Relaxed structures: In5Ga3P3As5

One point defect at a time was put into In5Ga3P3As5: In vacancy (next to 2 As and 2 P); As-on-In antisite (next to 2 As and 2 P). The perfect cell has 32 atoms. Its lattice was held, and the atoms relaxed.

In5Ga3P3As5 (Pmm2), relaxed in r2SCAN:
{"group": "Pmm2", "cell": {"a": 4.142, "b": 8.277, "c": 11.771}, "sites": [["As", "1c", 0.5, 0, 0.2676], ["As", "1c", 0.5, 0, 0.7567], ["As", "1d", 0.5, 0.5, 0.7408], ["As", "2g", 0, 0.2404, 0.9992], ["Ga", "1a", 0, 0, 0.3806], ["Ga", "1a", 0, 0, 0.8757], ["Ga", "1b", 0, 0.5, 0.3753], ["In", "1b", 0, 0.5, 0.8728], ["In", "2h", 0.5, 0.2452, 0.6132], ["In", "2h", 0.5, 0.2519, 0.1346], ["P", "1d", 0.5, 0.5, 0.265], ["P", "2g", 0, 0.2496, 0.4857]]}

In5Ga3P3As5 (Pmm2), relaxed in PBEsol:
{"group": "Pmm2", "cell": {"a": 4.131, "b": 8.254, "c": 11.715}, "sites": [["As", "1c", 0.5, 0, 0.2676], ["As", "1c", 0.5, 0, 0.7564], ["As", "1d", 0.5, 0.5, 0.7407], ["As", "2g", 0, 0.2405, 0.9994], ["Ga", "1a", 0, 0, 0.3808], ["Ga", "1a", 0, 0, 0.8755], ["Ga", "1b", 0, 0.5, 0.3753], ["In", "1b", 0, 0.5, 0.8729], ["In", "2h", 0.5, 0.2452, 0.6129], ["In", "2h", 0.5, 0.2523, 0.1349], ["P", "1d", 0.5, 0.5, 0.2653], ["P", "2g", 0, 0.2498, 0.4857]]}

A neutral In vacancy (next to 2 As and 2 P) in In5Ga3P3As5 (Pmm2), 32-atom cell, relaxed in r2SCAN:
31
Lattice="8.2837 0 0 4.1419 -8.2773 0 -4.1419 0 -11.7711" pbc="T T T"
As 0.034 -6.279 -11.757
As 4.107 -6.279 -11.757
In 6.213 -6.181 -10.189
In -2.071 -2.06 -10.198
In 2.071 -2.104 -10.216
In 2.071 -6.166 -10.113
P 6.213 -4.121 -8.664
As 6.213 -8.272 -8.624
P 2.071 -4.103 -8.612
As -2.071 -0.006 -8.577
Ga -0.019 -4.163 -7.307
Ga 4.161 -4.163 -7.307
Ga 4.153 -8.203 -7.215
Ga 8.272 -8.203 -7.215
P 4.053 -6.166 -5.965
P 8.372 -6.166 -5.965
P 0.003 -2.054 -6.025
P 4.139 -2.054 -6.025
In 6.213 -6.214 -4.606
In 2.071 -2.221 -4.507
In 6.213 -1.869 -4.528
As 2.071 -4.69 -3.289
As 6.213 -4.071 -3.042
As 10.355 -7.978 -2.891
As 2.071 -0.045 -2.884
In 4.035 -4.194 -1.594
In 8.39 -4.194 -1.594
Ga 4.124 -8.246 -1.488
Ga 8.302 -8.246 -1.488
As 4.131 -2.017 -0.07
As 8.295 -2.017 -0.07

A neutral In vacancy (next to 2 As and 2 P) in In5Ga3P3As5 (Pmm2), 32-atom cell, relaxed in PBEsol:
31
Lattice="8.2613 0 0 4.1306 -8.2541 0 -4.1306 0 -11.715" pbc="T T T"
As 0.035 -6.244 -11.694
As 4.095 -6.244 -11.694
In -2.065 -2.057 -10.156
In 2.065 -2.108 -10.186
In 6.196 -6.159 -10.128
In 2.065 -6.135 -10.043
P 2.065 -4.077 -8.553
P 6.196 -4.106 -8.605
As 2.065 0.001 -8.574
As -2.065 -0.013 -8.522
Ga 4.147 -8.16 -7.153
Ga 8.245 -8.16 -7.153
Ga -0.02 -4.157 -7.25
Ga 4.15 -4.157 -7.25
P 0.002 -2.05 -5.978
P 4.128 -2.05 -5.978
P 3.986 -6.135 -5.873
P 8.406 -6.135 -5.873
In 6.196 -6.171 -4.61
In 2.065 -2.203 -4.464
In 6.196 -1.845 -4.49
As 2.065 -4.913 -3.432
As 6.196 -4.049 -3.014
As 10.327 -7.866 -2.902
As 2.065 -0.025 -2.872
In 3.954 -4.204 -1.643
In 8.438 -4.204 -1.643
Ga 4.109 -8.204 -1.481
Ga 8.283 -8.204 -1.481
As 4.115 -2.027 -0.104
As 8.277 -2.027 -0.104

A neutral As-on-In antisite (next to 2 As and 2 P) in In5Ga3P3As5 (Pmm2), 32-atom cell, relaxed in r2SCAN:
32
Lattice="8.2837 0 0 4.1419 -8.2773 0 -4.1419 0 -11.7711" pbc="T T T"
As 0.007 -6.325 -11.764
As 4.135 -6.325 -11.764
In 6.213 -6.174 -10.181
In 2.071 -6.146 -10.167
In -2.071 -2.08 -10.167
In 2.071 -2.084 -10.213
P 6.213 -4.115 -8.654
As 6.213 -8.261 -8.621
As 2.071 -8.248 -8.626
P 2.071 -4.096 -8.63
Ga -0.018 -4.065 -7.359
Ga 4.16 -4.065 -7.359
Ga 4.133 -8.218 -7.286
Ga 8.292 -8.218 -7.286
P 4.149 -6.118 -6.071
P 8.277 -6.118 -6.071
P -0.024 -2.007 -6.041
P 4.166 -2.007 -6.041
As 2.071 -6.321 -4.65
In 2.071 -2.053 -4.585
In 6.213 -6.255 -4.538
In 6.213 -1.955 -4.492
As 2.071 -4.283 -3.193
As 6.213 -4.129 -3.063
As 2.071 -0.046 -2.853
As 10.355 -8.27 -2.732
In 4.128 -4.225 -1.536
In 8.298 -4.225 -1.536
Ga 0.009 -0.067 -1.416
Ga 4.133 -0.067 -1.416
As 4.109 -2.073 -0.015
As 8.316 -2.073 -0.015

A neutral As-on-In antisite (next to 2 As and 2 P) in In5Ga3P3As5 (Pmm2), 32-atom cell, relaxed in PBEsol:
32
Lattice="8.2613 0 0 4.1306 -8.2541 0 -4.1306 0 -11.715" pbc="T T T"
As 0.006 -6.303 -11.706
As 4.125 -6.303 -11.706
In 2.065 -2.082 -10.158
In 6.196 -6.154 -10.128
In 2.065 -6.128 -10.116
In -2.065 -2.079 -10.118
As 2.065 -8.228 -8.584
As 6.196 -8.239 -8.577
P 2.065 -4.09 -8.585
P 6.196 -4.109 -8.606
Ga -0.015 -4.064 -7.321
Ga 4.145 -4.064 -7.321
Ga 4.122 -8.203 -7.246
Ga 8.269 -8.203 -7.246
P 4.137 -6.115 -6.034
P 8.255 -6.115 -6.034
P -0.021 -2.011 -6.015
P 4.152 -2.011 -6.015
As 2.065 -6.3 -4.616
In 2.065 -2.049 -4.566
In 6.196 -6.235 -4.519
In 6.196 -1.953 -4.487
As 2.065 -4.261 -3.164
As 6.196 -4.111 -3.051
As 2.065 -0.043 -2.848
As 10.327 -8.23 -2.749
In 4.118 -4.206 -1.525
In 8.274 -4.206 -1.525
Ga 0.014 -0.055 -1.42
Ga 4.117 -0.055 -1.42
As 4.103 -2.059 -0.017
As 8.289 -2.059 -0.017
